Relaxed structures: Ca2AuN

In Ca2AuN, a fraction x of the Au atoms was replaced by In. Every composition used one cell of 8 atoms with 2 of these sites, and the atoms and the lattice relaxed.

Ca2AuN (Cmcm), relaxed in PBEsol (our DFT code):
{"group": "Cmcm", "cell": {"a": 3.487, "b": 17.992, "c": 4.878}, "sites": [["Au", "4c", 0, 0.0401, 0.25], ["Ca", "4c", 0, 0.2155, 0.25], ["Ca", "4c", 0, 0.396, 0.25], ["N", "4c", 0, 0.1933, 0.75]]}

Ca2AuN (Cmcm), relaxed in r2SCAN+D4 (our DFT code):
{"group": "Cmcm", "cell": {"a": 3.507, "b": 18.084, "c": 4.906}, "sites": [["Au", "4c", 0, 0.0412, 0.25], ["Ca", "4c", 0, 0.216, 0.25], ["Ca", "4c", 0, 0.3957, 0.25], ["N", "4c", 0, 0.1932, 0.75]]}

Ca2AuN (Cmcm), relaxed in WC (SIESTA):
{"group": "Cmcm", "cell": {"a": 3.475, "b": 18.03, "c": 4.881}, "sites": [["Au", "4c", 0, 0.041, 0.25], ["Ca", "4c", 0, 0.2154, 0.25], ["Ca", "4c", 0, 0.396, 0.25], ["N", "4c", 0, 0.1932, 0.75]]}

Ca4InAuN2 (Amm2), relaxed in r2SCAN+D4 (our DFT code):
{"group": "Amm2", "cell": {"a": 4.949, "b": 3.511, "c": 19.092}, "sites": [["Au", "2b", 0.5, 0, 0.9677], ["Ca", "2a", 0, 0, 0.2169], ["Ca", "2a", 0, 0, 0.3862], ["Ca", "2b", 0.5, 0, 0.6138], ["Ca", "2b", 0.5, 0, 0.7824], ["In", "2a", 0, 0, 0.0331], ["N", "2a", 0, 0, 0.8031], ["N", "2b", 0.5, 0, 0.1967]]}

Ca4InAuN2 (Amm2), relaxed in WC (SIESTA):
{"group": "Amm2", "cell": {"a": 4.921, "b": 3.474, "c": 18.983}, "sites": [["Au", "2a", 0, 0, 0.035], ["Ca", "2a", 0, 0, 0.2163], ["Ca", "2a", 0, 0, 0.3865], ["Ca", "2b", 0.5, 0, 0.6131], ["Ca", "2b", 0.5, 0, 0.7834], ["In", "2b", 0.5, 0, 0.9655], ["N", "2a", 0, 0, 0.8035], ["N", "2b", 0.5, 0, 0.1968]]}

Ca2InN (Cmcm), relaxed in PBEsol (our DFT code):
{"group": "Cmcm", "cell": {"a": 3.459, "b": 19.992, "c": 4.934}, "sites": [["Ca", "4c", 0, 0.2182, 0.25], ["Ca", "4c", 0, 0.3793, 0.25], ["In", "4c", 0, 0.0388, 0.25], ["N", "4c", 0, 0.1993, 0.75]]}

Ca2InN (Cmcm), relaxed in WC (SIESTA):
{"group": "Cmcm", "cell": {"a": 3.465, "b": 20.051, "c": 4.939}, "sites": [["Ca", "4c", 0, 0.2182, 0.25], ["Ca", "4c", 0, 0.3791, 0.25], ["In", "4c", 0, 0.0395, 0.25], ["N", "4c", 0, 0.1993, 0.75]]}
